Relaxed structures: Ta2AsP

One point defect at a time was put into Ta2AsP: P vacancy; As-on-Ta antisite (next to 2 As and 4 P). The perfect cell has 36 atoms. Its lattice was held, and the atoms relaxed.

A neutral As-on-Ta antisite (next to 2 As and 4 P) in Ta2AsP (Imm2), 36-atom cell, relaxed in PBE:
{"group": "Imm2", "cell": {"a": 10.134, "b": 10.253, "c": 11.59}, "sites": [["As", "2a", 0, 0, 0.5508], ["As", "2b", 0, 0.5, 0.3297], ["As", "4c", 0.1675, 0, 0.8299], ["As", "4d", 0, 0.1635, 0.3388], ["As", "8e", 0.1678, 0.3362, 0.832], ["P", "2a", 0, 0, 0.0803], ["P", "4c", 0.1676, 0.5, 0.5794], ["P", "4d", 0, 0.3319, 0.0814], ["P", "8e", 0.1728, 0.1742, 0.5828], ["Ta", "2b", 0, 0.5, 0.7414], ["Ta", "4c", 0.1638, 0.5, 0.0047], ["Ta", "4c", 0.1668, 0, 0.2406], ["Ta", "4d", 0, 0.1688, 0.7433], ["Ta", "4d", 0, 0.337, 0.5019], ["Ta", "8e", 0.1642, 0.33, 0.2447], ["Ta", "8e", 0.1643, 0.1656, 0.0017]]}
